Relaxed structures: SnO2

In SnO2, every Sn atom was replaced by Ti or Zr. Each began in the structure of SnO2, and the atoms and the lattice relaxed within its symmetry.

TiO2 (Pbcn), held on the lattice of SnO2, relaxed in PBE (VASP):
{"group": "Pbcn", "cell": {"a": 4.794, "b": 5.83, "c": 5.312}, "sites": [["O", "8d", 0.232, 0.3659, 0.5825], ["Ti", "4c", 0, 0.3113, 0.25]]}
